Relaxed structures: TaNbC

One point defect at a time was put into TaNbC: C vacancy (next to 3 Nb and 3 Ta); C interstitial. The perfect cell has 24 atoms. Its lattice was held, and the atoms relaxed.

A neutral C vacancy (next to 3 Nb and 3 Ta) in TaNbC (P2/m), 24-atom cell, relaxed in PBE:
23
Lattice="-4.9735 3.1303 -0.0004 4.9735 3.1303 0.0004 0.0023 3.1303 -10.8457" pbc="T T T"
C 0 6.261 -10.83
Ta -1.258 4.715 -9.926
Ta -1.258 7.806 -9.926
Ta -3.634 6.261 -9.013
Ta 1.252 6.261 -9.044
C 0.022 4.69 -8.139
C 0.022 7.831 -8.139
Ta -1.233 3.13 -7.261
Ta -1.245 6.261 -7.226
Ta -3.708 4.692 -6.326
Ta 1.265 4.699 -6.326
C 0.009 3.13 -5.444
C 0.009 6.261 -5.429
Nb -1.243 4.691 -4.535
Nb 3.731 4.7 -4.535
Nb 1.232 3.13 -3.625
Nb 1.215 6.261 -3.588
C -0.019 1.557 -2.698
C -0.019 4.704 -2.698
Nb -1.221 3.13 -1.791
Nb 3.635 3.13 -1.842
Nb 1.25 1.586 -0.897
Nb 1.25 4.675 -0.897

A neutral C interstitial in TaNbC (P2/m), 24-atom cell, relaxed in PBE:
{"group": "C2/m", "cell": {"a": 9.947, "b": 6.261, "c": 11.931, "beta": 114.63}, "sites": [["C", "2a", 0, 0, 0], ["C", "2b", 0, 0.5, 0], ["C", "2d", 0, 0.5, 0.5], ["C", "4i", 0.2387, 0, 0.5018], ["C", "8j", 0.1247, 0.252, 0.2469], ["Nb", "4i", 0.2073, 0, 0.6706], ["Nb", "4i", 0.2099, 0.5, 0.6644], ["Nb", "8j", 0.0859, 0.2552, 0.4161], ["Ta", "4i", 0.0405, 0, 0.8339], ["Ta", "4i", 0.0438, 0.5, 0.8343], ["Ta", "8j", 0.1677, 0.2494, 0.0821]]}
